Relaxed structures: InGa3Al2N6

In InGa3Al2N6, every N atom was replaced by P, As or Sb. Each began in the structure of InGa3Al2N6, and the atoms and the lattice relaxed within its symmetry.

InGa3Al2P6 (Cm), relaxed in r2SCAN (VASP):
{"group": "Cm", "cell": {"a": 20.284, "b": 3.898, "c": 6.424, "beta": 90.04}, "sites": [["Al", "2a", 0.2242, 0, 0.9998], ["Al", "2a", 0.2804, 0.5, 0.5009], ["Ga", "2a", 0.0534, 0.5, 0.9985], ["Ga", "2a", 0.3888, 0.5, 0.0007], ["Ga", "2a", 0.4416, 0, 0.4997], ["In", "2a", 0.1117, 0, 0.4969], ["P", "2a", 0.0485, 0.5, 0.6336], ["P", "2a", 0.1116, 0, 0.1035], ["P", "2a", 0.2292, 0, 0.631], ["P", "2a", 0.2781, 0.5, 0.1292], ["P", "2a", 0.389, 0.5, 0.6281], ["P", "2a", 0.4435, 0, 0.1282]]}

InGa3Al2P6 (Cm), relaxed in PBEsol (VASP):
{"group": "Cm", "cell": {"a": 20.241, "b": 3.892, "c": 6.408, "beta": 90.04}, "sites": [["Al", "2a", 0.2242, 0, 0], ["Al", "2a", 0.2804, 0.5, 0.5006], ["Ga", "2a", 0.0533, 0.5, 0.9993], ["Ga", "2a", 0.389, 0.5, 0.0005], ["Ga", "2a", 0.4416, 0, 0.4997], ["In", "2a", 0.1116, 0, 0.497], ["P", "2a", 0.0485, 0.5, 0.6338], ["P", "2a", 0.1113, 0, 0.1036], ["P", "2a", 0.2289, 0, 0.6304], ["P", "2a", 0.2784, 0.5, 0.1284], ["P", "2a", 0.3893, 0.5, 0.6283], ["P", "2a", 0.4435, 0, 0.1284]]}

InGa3Al2As6 (Cm), relaxed in r2SCAN (VASP):
{"group": "Cm", "cell": {"a": 21.055, "b": 4.049, "c": 6.672, "beta": 90.04}, "sites": [["Al", "2a", 0.2243, 0, 0.9989], ["Al", "2a", 0.2801, 0.5, 0.5003], ["As", "2a", 0.049, 0.5, 0.6334], ["As", "2a", 0.1118, 0, 0.1045], ["As", "2a", 0.2289, 0, 0.6304], ["As", "2a", 0.2778, 0.5, 0.1289], ["As", "2a", 0.3888, 0.5, 0.6279], ["As", "2a", 0.4435, 0, 0.1284], ["Ga", "2a", 0.0536, 0.5, 0.9992], ["Ga", "2a", 0.3887, 0.5, 0.0008], ["Ga", "2a", 0.4418, 0, 0.5003], ["In", "2a", 0.1118, 0, 0.497]]}

InGa3Al2As6 (Cm), relaxed in PBEsol (VASP):
{"group": "Cm", "cell": {"a": 21.032, "b": 4.047, "c": 6.663, "beta": 90.04}, "sites": [["Al", "2a", 0.2242, 0, 0.9994], ["Al", "2a", 0.2801, 0.5, 0.5002], ["As", "2a", 0.0491, 0.5, 0.6333], ["As", "2a", 0.1115, 0, 0.1048], ["As", "2a", 0.2287, 0, 0.6301], ["As", "2a", 0.2781, 0.5, 0.1284], ["As", "2a", 0.3891, 0.5, 0.6281], ["As", "2a", 0.4434, 0, 0.1284], ["Ga", "2a", 0.0534, 0.5, 0.9996], ["Ga", "2a", 0.3888, 0.5, 0.0006], ["Ga", "2a", 0.4418, 0, 0.5001], ["In", "2a", 0.1118, 0, 0.497]]}

InGa3Al2Sb6 (Cm), relaxed in r2SCAN (VASP):
{"group": "Cm", "cell": {"a": 22.778, "b": 4.387, "c": 7.23, "beta": 90.04}, "sites": [["Al", "2a", 0.2239, 0, 0.9995], ["Al", "2a", 0.2799, 0.5, 0.5], ["Ga", "2a", 0.0536, 0.5, 0.9993], ["Ga", "2a", 0.3894, 0.5, 0.0004], ["Ga", "2a", 0.442, 0, 0.4998], ["In", "2a", 0.1112, 0, 0.497], ["Sb", "2a", 0.0497, 0.5, 0.6327], ["Sb", "2a", 0.111, 0, 0.1078], ["Sb", "2a", 0.2274, 0, 0.6293], ["Sb", "2a", 0.2786, 0.5, 0.1277], ["Sb", "2a", 0.3894, 0.5, 0.6282], ["Sb", "2a", 0.4437, 0, 0.1284]]}

InGa3Al2Sb6 (Cm), relaxed in PBEsol (VASP):
{"group": "Cm", "cell": {"a": 22.689, "b": 4.375, "c": 7.197, "beta": 90.05}, "sites": [["Al", "2a", 0.2238, 0, 0.9994], ["Al", "2a", 0.28, 0.5, 0.4997], ["Ga", "2a", 0.0534, 0.5, 0], ["Ga", "2a", 0.3894, 0.5, 0.0006], ["Ga", "2a", 0.4422, 0, 0.5002], ["In", "2a", 0.1112, 0, 0.4969], ["Sb", "2a", 0.05, 0.5, 0.6327], ["Sb", "2a", 0.1107, 0, 0.1077], ["Sb", "2a", 0.2274, 0, 0.6285], ["Sb", "2a", 0.2787, 0.5, 0.127], ["Sb", "2a", 0.3897, 0.5, 0.6285], ["Sb", "2a", 0.4435, 0, 0.1288]]}
